Relaxed structures: In2PSb

In In2PSb, every Sb atom was replaced by As or Bi. Each began in the structure of In2PSb, and the atoms and the lattice relaxed within its symmetry.

In2PSb (P3m1), relaxed in PBEsol (our DFT code):
{"group": "P3m1", "cell": {"a": 4.371, "c": 14.406}, "sites": [["In", "1a", 0, 0, 0.2512], ["In", "1a", 0, 0, 0.7501], ["In", "1c", "2/3", "1/3", 0.5224], ["In", "1c", "2/3", "1/3", 0.9784], ["P", "1a", 0, 0, 0.9285], ["P", "1c", "2/3", "1/3", 0.6991], ["Sb", "1a", 0, 0, 0.4454], ["Sb", "1c", "2/3", "1/3", 0.175]]}

In2PSb (P3m1), relaxed in LDA (CP2K):
{"group": "P3m1", "cell": {"a": 4.339, "c": 14.301}, "sites": [["In", "1a", 0, 0, 0.2511], ["In", "1a", 0, 0, 0.7501], ["In", "1c", "2/3", "1/3", 0.5217], ["In", "1c", "2/3", "1/3", 0.979], ["P", "1a", 0, 0, 0.9287], ["P", "1c", "2/3", "1/3", 0.6988], ["Sb", "1a", 0, 0, 0.4453], ["Sb", "1c", "2/3", "1/3", 0.1754]]}

In2PAs (P3m1), relaxed in LDA (CP2K):
{"group": "P3m1", "cell": {"a": 4.192, "c": 13.797}, "sites": [["As", "1a", 0, 0, 0.4399], ["As", "1c", "2/3", "1/3", 0.1833], ["In", "1a", 0, 0, 0.2503], ["In", "1a", 0, 0, 0.7502], ["In", "1c", "2/3", "1/3", 0.5073], ["In", "1c", "2/3", "1/3", 0.9933], ["P", "1a", 0, 0, 0.9345], ["P", "1c", "2/3", "1/3", 0.6912]]}

In2PBi (P3m1), unstable to distortion according to a learned potential, relaxed in r2SCAN (our DFT code):
{"group": "P3m1", "cell": {"a": 4.453, "c": 14.778}, "sites": [["Bi", "1a", 0, 0, 0.4472], ["Bi", "1c", "2/3", "1/3", 0.1714], ["In", "1a", 0, 0, 0.2515], ["In", "1a", 0, 0, 0.7506], ["In", "1c", "2/3", "1/3", 0.5286], ["In", "1c", "2/3", "1/3", 0.9729], ["P", "1a", 0, 0, 0.9258], ["P", "1c", "2/3", "1/3", 0.702]]}

In2PBi (P3m1), unstable to distortion according to a learned potential, relaxed in PBEsol (our DFT code):
{"group": "P3m1", "cell": {"a": 4.427, "c": 14.7}, "sites": [["Bi", "1a", 0, 0, 0.4472], ["Bi", "1c", "2/3", "1/3", 0.1708], ["In", "1a", 0, 0, 0.2515], ["In", "1a", 0, 0, 0.7505], ["In", "1c", "2/3", "1/3", 0.5292], ["In", "1c", "2/3", "1/3", 0.9724], ["P", "1a", 0, 0, 0.9258], ["P", "1c", "2/3", "1/3", 0.7026]]}

In2PBi (P3m1), unstable to distortion according to a learned potential, relaxed in LDA (CP2K):
{"group": "P3m1", "cell": {"a": 4.391, "c": 14.552}, "sites": [["Bi", "1a", 0, 0, 0.447], ["Bi", "1c", "2/3", "1/3", 0.1718], ["In", "1a", 0, 0, 0.2514], ["In", "1a", 0, 0, 0.7504], ["In", "1c", "2/3", "1/3", 0.5277], ["In", "1c", "2/3", "1/3", 0.9735], ["P", "1a", 0, 0, 0.9264], ["P", "1c", "2/3", "1/3", 0.7019]]}

In2PAs (P3m1), held on the lattice of In2PSb, relaxed in r2SCAN (our DFT code):
{"group": "P3m1", "cell": {"a": 4.396, "c": 14.496}, "sites": [["As", "1a", 0, 0, 0.4404], ["As", "1c", "2/3", "1/3", 0.184], ["In", "1a", 0, 0, 0.2502], ["In", "1a", 0, 0, 0.7502], ["In", "1c", "2/3", "1/3", 0.5068], ["In", "1c", "2/3", "1/3", 0.9935], ["P", "1a", 0, 0, 0.9342], ["P", "1c", "2/3", "1/3", 0.6906]]}

In2PAs (P3m1), held on the lattice of In2PSb, relaxed in PBEsol (our DFT code):
{"group": "P3m1", "cell": {"a": 4.371, "c": 14.406}, "sites": [["As", "1a", 0, 0, 0.4405], ["As", "1c", "2/3", "1/3", 0.1838], ["In", "1a", 0, 0, 0.2502], ["In", "1a", 0, 0, 0.7502], ["In", "1c", "2/3", "1/3", 0.5072], ["In", "1c", "2/3", "1/3", 0.9932], ["P", "1a", 0, 0, 0.9341], ["P", "1c", "2/3", "1/3", 0.6909]]}

In2PAs (P3m1), held on the lattice of In2PSb, relaxed in LDA (CP2K):
{"group": "P3m1", "cell": {"a": 4.338, "c": 14.303}, "sites": [["As", "1a", 0, 0, 0.4404], ["As", "1c", "2/3", "1/3", 0.1838], ["In", "1a", 0, 0, 0.2502], ["In", "1a", 0, 0, 0.7502], ["In", "1c", "2/3", "1/3", 0.5071], ["In", "1c", "2/3", "1/3", 0.9933], ["P", "1a", 0, 0, 0.9341], ["P", "1c", "2/3", "1/3", 0.6908]]}
